Relaxed structures: Al4PAs2Sb

A uniaxial stress strained Al4PAs2Sb along [110]. Positive strain is tensile. The atoms and the rest of the lattice relaxed, so that the only stress is the imposed one.

Al4PAs2Sb (P-42m), relaxed in GAM (VASP):
{"group": "P-42m", "cell": {"a": 5.821, "c": 5.808}, "sites": [["Al", "4n", 0.2352, 0.2352, 0.7521], ["As", "2e", 0, 0.5, 0], ["P", "1c", 0, 0, 0.5], ["Sb", "1b", 0.5, 0.5, 0.5]]}

Al4PAs2Sb (P-42m), -1.2% uniaxial strain along [110], relaxed in r2SCAN (VASP):
{"group": "Cmm2", "cell": {"a": 8.038, "b": 8.139, "c": 5.779}, "sites": [["Al", "4d", 0.2365, 0, 0.2444], ["Al", "4e", 0, 0.236, 0.7538], ["As", "4c", 0.25, 0.25, 0.0008], ["P", "2a", 0, 0, 0.5002], ["Sb", "2b", 0, 0.5, 0.5018]]}

Al4PAs2Sb (P-42m), -1.2% uniaxial strain along [110], relaxed in PBEsol (VASP):
{"group": "Cmm2", "cell": {"a": 8.035, "b": 8.136, "c": 5.779}, "sites": [["Al", "4d", 0.2364, 0, 0.2446], ["Al", "4e", 0, 0.2357, 0.7535], ["As", "4c", 0.25, 0.25, 0.0009], ["P", "2a", 0, 0, 0.5001], ["Sb", "2b", 0, 0.5, 0.502]]}

Al4PAs2Sb (P-42m), -1.2% uniaxial strain along [110], relaxed in GAM (VASP):
{"group": "Cmm2", "cell": {"a": 8.132, "b": 8.235, "c": 5.835}, "sites": [["Al", "4d", 0.2355, 0, 0.2471], ["Al", "4e", 0, 0.2347, 0.7514], ["As", "4c", 0.25, 0.25, 0.0006], ["P", "2a", 0, 0, 0.4999], ["Sb", "2b", 0, 0.5, 0.502]]}

Al4PAs2Sb (P-42m), +1.2% uniaxial strain along [110], relaxed in r2SCAN (VASP):
{"group": "Cmm2", "cell": {"a": 8.134, "b": 8.234, "c": 5.716}, "sites": [["Al", "4d", 0.2367, 0, 0.2444], ["Al", "4e", 0, 0.2362, 0.7538], ["As", "4c", 0.25, 0.25, 0.0008], ["P", "2a", 0, 0, 0.5002], ["Sb", "2b", 0, 0.5, 0.5017]]}

Al4PAs2Sb (P-42m), +1.2% uniaxial strain along [110], relaxed in PBEsol (VASP):
{"group": "Cmm2", "cell": {"a": 8.129, "b": 8.23, "c": 5.712}, "sites": [["Al", "4d", 0.2366, 0, 0.2446], ["Al", "4e", 0, 0.236, 0.7535], ["As", "4c", 0.25, 0.25, 0.0009], ["P", "2a", 0, 0, 0.5001], ["Sb", "2b", 0, 0.5, 0.5019]]}

Al4PAs2Sb (P-42m), +1.2% uniaxial strain along [110], relaxed in GAM (VASP):
{"group": "Cmm2", "cell": {"a": 8.228, "b": 8.33, "c": 5.78}, "sites": [["Al", "4d", 0.2356, 0, 0.2473], ["Al", "4e", 0, 0.235, 0.7513], ["As", "4c", 0.25, 0.25, 0.0006], ["P", "2a", 0, 0, 0.4999], ["Sb", "2b", 0, 0.5, 0.5018]]}

Al4PAs2Sb (P-42m), +2.4% uniaxial strain along [110], relaxed in r2SCAN (VASP):
{"group": "Cmm2", "cell": {"a": 8.132, "b": 8.331, "c": 5.683}, "sites": [["Al", "4d", 0.237, 0, 0.2436], ["Al", "4e", 0, 0.2361, 0.7529], ["As", "4c", 0.25, 0.25, 0.0016], ["P", "2a", 0, 0, 0.5004], ["Sb", "2b", 0, 0.5, 0.5034]]}

Al4PAs2Sb (P-42m), +2.4% uniaxial strain along [110], relaxed in PBEsol (VASP):
{"group": "Cmm2", "cell": {"a": 8.126, "b": 8.327, "c": 5.677}, "sites": [["Al", "4d", 0.237, 0, 0.2437], ["Al", "4e", 0, 0.2358, 0.7525], ["As", "4c", 0.25, 0.25, 0.0017], ["P", "2a", 0, 0, 0.5003], ["Sb", "2b", 0, 0.5, 0.5038]]}

Al4PAs2Sb (P-42m), +2.4% uniaxial strain along [110], relaxed in GAM (VASP):
{"group": "Cmm2", "cell": {"a": 8.226, "b": 8.429, "c": 5.752}, "sites": [["Al", "4d", 0.2359, 0, 0.2466], ["Al", "4e", 0, 0.2349, 0.7505], ["As", "4c", 0.25, 0.25, 0.0012], ["P", "2a", 0, 0, 0.5001], ["Sb", "2b", 0, 0.5, 0.5033]]}

Al4PAs2Sb (P-42m), +2.4% uniaxial strain along [110], other dimensions held, relaxed in r2SCAN (VASP):
{"group": "Cmm2", "cell": {"a": 8.136, "b": 8.331, "c": 5.748}, "sites": [["Al", "4d", 0.237, 0, 0.2438], ["Al", "4e", 0, 0.2362, 0.753], ["As", "4c", 0.25, 0.25, 0.0015], ["P", "2a", 0, 0, 0.5004], ["Sb", "2b", 0, 0.5, 0.5031]]}

Al4PAs2Sb (P-42m), +2.4% uniaxial strain along [110], other dimensions held, relaxed in PBEsol (VASP):
{"group": "Cmm2", "cell": {"a": 8.132, "b": 8.327, "c": 5.746}, "sites": [["Al", "4d", 0.2369, 0, 0.2439], ["Al", "4e", 0, 0.2359, 0.7526], ["As", "4c", 0.25, 0.25, 0.0016], ["P", "2a", 0, 0, 0.5004], ["Sb", "2b", 0, 0.5, 0.5034]]}

Al4PAs2Sb (P-42m), +2.4% uniaxial strain along [110], other dimensions held, relaxed in GAM (VASP):
{"group": "Cmm2", "cell": {"a": 8.231, "b": 8.429, "c": 5.808}, "sites": [["Al", "4d", 0.2359, 0, 0.2469], ["Al", "4e", 0, 0.235, 0.7505], ["As", "4c", 0.25, 0.25, 0.001], ["P", "2a", 0, 0, 0.5], ["Sb", "2b", 0, 0.5, 0.5031]]}
